Triclinic ZnHg2S3 from first principles

This crystal was modelled from HgS (P3221) by replacing 33.3% of the Hg by Zn in an ordered pattern.

Method
We optimised the atoms and lattice with plane-wave rVV10 in our DFT code. We then ran the hybrid HSE06+D3(BJ) (VASP) on the result.

Computing times, on virtual CPUs of a shared AMD EPYC server
Method | k-points | One run
rVV10 (our DFT code) | 6×6×6 | 2.3 min on 2 CPUs
DD-r2SCANH (our DFT code) | 3×3×3 | 2.1 min on 2 CPUs
HSE06+D3(BJ) (VASP) | 3×3×3 | not given
One run is the wall time to compute the 12-atom cell from scratch, at fixed geometry with those k-points, plus any analysis of its bands, orbitals and charges, which differs between methods. One run of DD-r2SCANH (our DFT code) leaves out the run for its permittivity.

Spin-orbit coupling is left out of the properties listed below, though the crystal holds Hg. The formation energy's elemental references include the S8 molecule. The geometry comes from the rVV10 functional, which tends to make lattice constants too large, by up to about 3%.

Structure
The crystal is triclinic (P1). Its primitive cell in POSCAR format:
ZnHg2S3
1.0
-2.0624 3.6814 0.0444
-5.9814 -3.5644 -0.1907
4.1881 0.1591 9.4894
S Hg Zn
6 4 2
Direct
0.7916 0.8532 0.1719
0.3451 0.3277 0.1856
0.9516 0.4378 0.8644
0.3982 0.9012 0.8407
0.4733 0.9986 0.4926
0.9546 0.4622 0.4826
0.1767 0.2048 0.6679
0.6543 0.6713 0.655
0.9692 0.6572 0.3227
0.8571 0.1554 0.0078
0.5465 0.1464 0.3279
0.3816 0.6843 0.9808

Properties
Method | Band gap (eV) | Formation energy (eV/atom) | Volume per atom (Å³) | Bulk modulus (GPa)
rVV10 | 0.95 | −0.366 | 23.03 | 32
HSE06+D3(BJ) | 1.83 | n/a | n/a | n/a

In rVV10 the gap is direct in this ordered cell; the valence edge is mainly S p. Local-orbital LDA in the program SIESTA disagrees on the volume per atom, giving 19.85 Å³. r2SCAN+D3(BJ) in our DFT code has no result, as its relaxation didn't settle in 14 steps. The machine-learned potential PET-MAD-S 1.6+D3(BJ) has no result, as it relaxes the crystal to another structure.

Stability
At 0 K, rVV10 finds no imaginary vibration at the zone centre.